Relaxed structures: WS2

In a sheet of WS2, a fraction x of the W atoms was replaced by Mo. Every composition used one cell of 12 atoms with 4 of these sites, and the atoms and the in-plane lattice relaxed.

A sheet of MoW3S8, relaxed in PBE (GPAW):
12
Lattice="3.186 5.5184 0 -6.3721 0 0 0 0 16.1418" pbc="T T F"
S -3.186 1.839 6.502
S 0 1.841 6.501
S -1.592 4.598 6.501
S 1.592 4.598 6.501
Mo 0 0 8.071
W -1.588 2.762 8.071
W 1.588 2.762 8.071
W 0 5.512 8.071
S -3.186 1.839 9.64
S 0 1.841 9.641
S -1.592 4.598 9.641
S 1.592 4.598 9.641

A sheet of Mo3WS8, relaxed in PBE (GPAW):
12
Lattice="3.1847 5.5161 0 -6.3694 0 0 0 0 16.1353" pbc="T T F"
S -3.186 1.839 6.502
S 0.001 1.839 6.502
S -1.592 4.597 6.502
S 1.592 4.595 6.502
Mo -1.592 2.763 8.068
W 1.592 2.758 8.068
Mo -3.18 5.513 8.068
Mo -0.004 5.513 8.068
S -3.186 1.839 9.633
S 0.001 1.839 9.633
S -1.592 4.597 9.633
S 1.592 4.595 9.633
